Crystal record: Mg2Y4GeSb3 (Amm2)

This crystal was built from MgY2Ge2 (P4/mbm) by replacing 75% of the Ge by Sb in an ordered pattern.

How was it computed?
The geometry is from PBEsol (VASP, 500 eV cutoff) under symmetry constraints. Single-point runs followed with r2SCAN+rVV10 (VASP). Values from the machine-learned potential PET-MAD-S 1.6 follow a separate relaxation.

Computing times, on virtual CPUs of a shared server
Method | k-points | One run
PBEsol (VASP) | 5×5×8 | 3.7 min on 2 CPUs
r2SCAN+rVV10 (VASP) | 5×5×8 | 9.7 min on 2 CPUs
PET-MAD-S 1.6 | n/a | under 1 s on 1 CPU
One run is the wall time to compute the 10-atom cell from scratch, at fixed geometry with those k-points, plus any analysis of its bands, orbitals and charges, which differs between methods.

The density of states is a broadened average over interpolated bands, and can be 20% or more from the value at the Fermi level itself.

Where are the atoms?
The crystal is orthorhombic (Amm2). Its primitive cell in POSCAR format:
Mg2Y4GeSb3
1.0
0.1586 0 7.7573
-7.7573 0 -0.1586
0 -4.1303 0
Mg Sb Ge Y
2 3 1 4
Direct
0.01 0.9949 0
0.4949 0.51 0
0.6406 0.1406 0
0.1492 0.3518 0
0.8518 0.6492 0
0.3551 0.8551 0
0.3362 0.1487 0.5
0.8429 0.3429 0.5
0.1706 0.6706 0.5
0.6487 0.8362 0.5

What does the calculation predict?
Property | Method and value
Formation energy (eV/atom) | PBEsol gives −0.842, PET-MAD-S 1.6 gives −0.916
Volume per atom (Å³) | PBEsol gives 24.84, PET-MAD-S 1.6 gives 25.99
Bulk modulus (GPa) | PET-MAD-S 1.6 gives 54
Density of states within 0.4 eV of E_F (states/eV per atom) | PBEsol gives 0.37, r2SCAN+rVV10 gives 0.32

It has no band gap in PBEsol. Local-orbital PBE in the program CP2K has no result, as it failed a test of convergence.

What is known of its stability?
At 0 K, PET-MAD-S 1.6 finds no imaginary vibration in a supercell of 20 atoms. Its PBEsol energy of mixing from MgY2Ge2 and MgY2Sb2 in the P4/mbm structure is +38 meV/atom.